Computed properties of Ba3CdO4 (Cmmm)

This crystal was modelled from Ba3SrO4 (Cmmm) by replacing Sr by Cd.

How was it computed?
HSE06: hybrid DFT (our DFT code), gave the structure
r2SCAN: meta-GGA DFT (our DFT code), relaxed for itself
MACE-MPA-0: machine-learned potential, relaxed for itself
TPSS: meta-GGA DFT (VASP), at the HSE06 geometry

Computing times, on virtual CPUs of a shared AMD EPYC server
Method | k-points | One run
HSE06 (our DFT code) | 4×4×7 | 74 s on 2 CPUs
r2SCAN (our DFT code) | 4×4×7 | 41 s on 1 CPU
TPSS (VASP) | 4×4×7 | not given
MGGAC (VASP) | 4×4×7 | not given
revM11 (VASP) | 2×2×4 | not given
MACE-MPA-0 | n/a | under 1 s on 1 CPU
One run is the wall time to compute the 8-atom cell from scratch, at fixed geometry with those k-points, plus any analysis of its bands, orbitals and charges, which differs between methods.

A machine-learned potential finds that this structure, once disturbed, distorts and gains at least 49 meV per atom.

Where are the atoms?
Orthorhombic, Cmmm (No. 65), with a = 7.742 Å, b = 10.227 Å, c = 3.960 Å
O 4h (0.226, 0, 1/2), 4i (0, 0.2860, 0)
Cd 2b (0, 1/2, 0)
Ba 2a (0, 0, 0), 4f (1/4, 1/4, 1/2)

Ba has 6 O at 2.56 to 2.92 Å.

What does the calculation predict?
Property | HSE06 | r2SCAN | MACE-MPA-0 | TPSS
Band gap (eV) | 2.95 | 2.10 | n/a | 1.69
Formation energy (eV/atom) | −2.090 | −2.285 | −2.167 | n/a
Volume per atom (Å³) | 19.59 | 19.48 | 20.22 | n/a
Bulk modulus (GPa) | n/a | n/a | 48 | n/a
Harmonic-mean electron mass (m_e) | 0.350 | 0.355 | n/a | 0.337
Shear modulus (GPa) | n/a | n/a | 26 | n/a

In HSE06 the gap is nearly direct. revM11 typically makes a semiconductor's gap 4.3 eV too wide. The hybrid revM11 in the program VASP disagrees on the band gap, giving 8.11 eV. LDA in our DFT code disagrees on the bulk modulus, giving 73 GPa.

What is known of its stability?
At 0 K, PBEsol in the program VASP finds it unstable, with imaginary vibration at the zone centre (down to 120i cm⁻¹).